Relaxed structures: SnO2

Biaxial strain was applied to SnO2 in the (110) plane. Positive strain is tensile. The atoms and the rest of the lattice relaxed, so that the only stress is the imposed one.

SnO2 (P42/mnm), +1.2% biaxial strain in the (110) plane, relaxed in r2SCAN:
{"group": "Cmmm", "cell": {"a": 6.701, "b": 6.812, "c": 3.239}, "sites": [["O", "4g", 0.1933, 0.5, 0], ["O", "4j", 0, 0.1937, 0.5], ["Sn", "2a", 0, 0, 0], ["Sn", "2c", 0, 0.5, 0.5]]}

SnO2 (P42/mnm), +2.4% biaxial strain in the (110) plane, relaxed in r2SCAN:
{"group": "Cmmm", "cell": {"a": 6.672, "b": 6.893, "c": 3.277}, "sites": [["O", "4g", 0.1925, 0.5, 0], ["O", "4j", 0, 0.1933, 0.5], ["Sn", "2a", 0, 0, 0], ["Sn", "2c", 0, 0.5, 0.5]]}

SnO2 (P42/mnm), +3.6% biaxial strain in the (110) plane, relaxed in r2SCAN:
{"group": "Cmmm", "cell": {"a": 6.643, "b": 6.974, "c": 3.316}, "sites": [["O", "4g", 0.1918, 0.5, 0], ["O", "4j", 0, 0.1929, 0.5], ["Sn", "2a", 0, 0, 0], ["Sn", "2c", 0, 0.5, 0.5]]}

SnO2 (P42/mnm), +3.6% biaxial strain in the (110) plane, relaxed in PBEsol:
{"group": "Cmmm", "cell": {"a": 6.657, "b": 6.987, "c": 3.328}, "sites": [["O", "4g", 0.1914, 0.5, 0], ["O", "4j", 0, 0.1924, 0.5], ["Sn", "2a", 0, 0, 0], ["Sn", "2c", 0, 0.5, 0.5]]}

SnO2 (P42/mnm), +3.6% biaxial strain in the (110) plane, other dimensions held, relaxed in r2SCAN:
{"group": "Cmmm", "cell": {"a": 6.732, "b": 6.974, "c": 3.316}, "sites": [["O", "4g", 0.1919, 0.5, 0], ["O", "4j", 0, 0.1924, 0.5], ["Sn", "2a", 0, 0, 0], ["Sn", "2c", 0, 0.5, 0.5]]}

SnO2 (P42/mnm), +3.6% biaxial strain in the (110) plane, other dimensions held, relaxed in PBEsol:
{"group": "Cmmm", "cell": {"a": 6.745, "b": 6.987, "c": 3.328}, "sites": [["O", "4g", 0.1915, 0.5, 0], ["O", "4j", 0, 0.192, 0.5], ["Sn", "2a", 0, 0, 0], ["Sn", "2c", 0, 0.5, 0.5]]}
